Relaxed structures: ZnSiCS

Sheets with different numbers of (0001) layers were taken from layered ZnSiCS, stacked as in the bulk. Indices refer to the conventional cell of the ordered crystal (R3m). Each sheet stands free in vacuum, and its atoms and in-plane lattice relaxed.

A sheet of ZnSiCS (R3m), 1 layer, relaxed in PBE+D3(BJ):
4
Lattice="3.4575 0 0 -1.7288 2.9943 0 0 0 16.2066" pbc="T T F"
Zn 0 0 6.522
C 1.729 0.998 6.774
Si 1.729 0.998 8.519
S 0 1.996 9.692

A sheet of ZnSiCS (R3m), 2 layers, relaxed in PBE+D3(BJ):
8
Lattice="3.4644 0 0 -1.7322 3.0002 0 0 0 22.4711" pbc="T T F"
Zn 0 0 6.714
C 1.732 1 6.956
Si 1.732 1 8.697
S 0 2 9.866
Zn 0 2 12.562
C 0 0 12.874
Si 0 0 14.609
S 1.732 1 15.794

A sheet of ZnSiCS (R3m), 3 layers, relaxed in PBE+D3(BJ):
12
Lattice="3.4662 0 0 -1.7331 3.0018 0 0 0 28.7356" pbc="T T F"
Zn 0 0 6.892
C 1.733 1.001 7.133
Si 1.733 1.001 8.874
S 0 2.001 10.042
Zn 0 2.001 12.745
C 0 0 13.05
Si 0 0 14.782
S 1.733 1.001 15.959
Zn 1.733 1.001 18.658
C 0 2.001 18.969
Si 0 2.001 20.705
S 0 0 21.887

A sheet of ZnSiCS (R3m), 5 layers, relaxed in PBE+D3(BJ):
20
Lattice="3.4685 0 0 -1.7343 3.0038 0 0 0 41.2645" pbc="T T F"
Zn 0 0 7.274
C 1.734 1.001 7.514
Si 1.734 1.001 9.255
S 0 2.003 10.422
Zn 0 2.003 13.113
C 0 0 13.417
Si 0 0 15.149
S 1.734 1.001 16.325
Zn 1.734 1.001 19.015
C 0 2.003 19.318
Si 0 2.003 21.05
S 0 0 22.224
Zn 0 0 24.914
C 1.734 1.001 25.218
Si 1.734 1.001 26.95
S 0 2.003 28.124
Zn 0 2.003 30.812
C 0 0 31.123
Si 0 0 32.859
S 1.734 1.001 34.041
